Crystal record: SrMg2Hf2O7 (I4/mmm)

This crystal was modelled from SrMg2Ti2O7 (Imm2) by replacing Ti by Hf.

How was it computed?
The geometry is from r2SCAN (our DFT code, 500 eV cutoff) under symmetry constraints. Single-point runs followed with the hybrid HSE06 (our DFT code). Values from PBEsol (our DFT code) follow a separate relaxation.

Computing times, on virtual CPUs of a shared AMD EPYC server
Method | k-points | One run
r2SCAN (our DFT code) | 7×7×7 | 93 s on 1 CPU
PBEsol (our DFT code) | 7×7×7 | 28 s on 1 CPU
r2SCAN+D3(BJ) (our DFT code) | 7×7×7 | 50 s on 1 CPU
HSE06 (our DFT code) | 4×4×4 | 45 s on 2 CPUs
DD-RSH-CAM (our DFT code) | 4×4×4 | 81 s on 2 CPUs
HSE06+BSE (VASP) | 6×6×6 | not given
One run is the wall time to compute the 12-atom cell from scratch, at fixed geometry with those k-points, plus any analysis of its bands, orbitals and charges, which differs between methods. One run of DD-RSH-CAM (our DFT code) leaves out the run for its permittivity. The time of a method with +BSE in its name includes its semilocal bands and screening, but not the run whose gap it borrows.

A machine-learned potential finds that this structure, once disturbed, distorts and gains at least 10 meV per atom. A static permittivity above about 25 can be sensitive to the pseudopotential for Hf. Programs then differ by 10 to 40%, and two that agree can share an error.

Where are the atoms?
The crystal is tetragonal (I4/mmm). Its primitive cell in extended XYZ format, in Å:
12
Lattice="4.1363 0 0 0 4.1364 0 -2.0681 2.0682 8.7111" pbc="T T T"
O 2.068 1.883 0
O 2.068 3.951 6.628
O 0 1.883 2.083
O 2.068 1.883 4.128
O 0 3.951 4.583
O 2.068 3.951 2.083
O 0 1.883 6.628
Mg 2.068 3.951 4.355
Mg 0 1.883 4.356
Hf 2.068 1.883 2.025
Hf 0 3.951 6.686
Sr 0 3.951 0

What is known of its stability?
At 0 K, r2SCAN finds no imaginary vibration at the zone centre, though PBEsol finds a vibration that is very soft or unstable.

What does the calculation predict?
Band gap (eV): r2SCAN gives 4.29, HSE06 gives 5.32, PBEsol gives 3.64
Formation energy (eV/atom): r2SCAN gives −3.389, PBEsol gives −3.164
Volume per atom (Å³): r2SCAN gives 12.42, PBEsol gives 12.37
Mean static permittivity: r2SCAN gives 80.0

In r2SCAN the gap is indirect; the valence edge is mainly O p; the conduction edge is mainly Hf d. The hybrid DD-RSH-CAM in our DFT code disagrees on the band gap, giving 6.96 eV. Local-orbital PBEsol in the program CP2K has no result, as it failed a test of convergence. Excitons were added by the Bethe-Salpeter equation (HSE06+BSE, in VASP), on r2SCAN bands moved rigidly to the gap of HSE06. In tests, such excitons' binding energies lay 10 to 90% above those of published calculations. The ions are held still. In a polar crystal their screening weakens the real binding, at times severalfold if it is well under 1 eV. The equation's k-mesh and limited bands can put its refractive index 5% off, or 10% near the absorption edge. HSE06's gap is often 1 to 3 eV too narrow in a wide-gap crystal, and about 1 eV in a thin film, which puts the excitons too low by as much, and an index up to 15% too high. In HSE06+BSE, the lowest direct exciton's binding energy is 0.65 eV, the lowest bright exciton's energy is 5.24 eV and the mean refractive index at 589 nm is 1.96. The binding energy counts from the smallest direct gap, and that exciton is bright.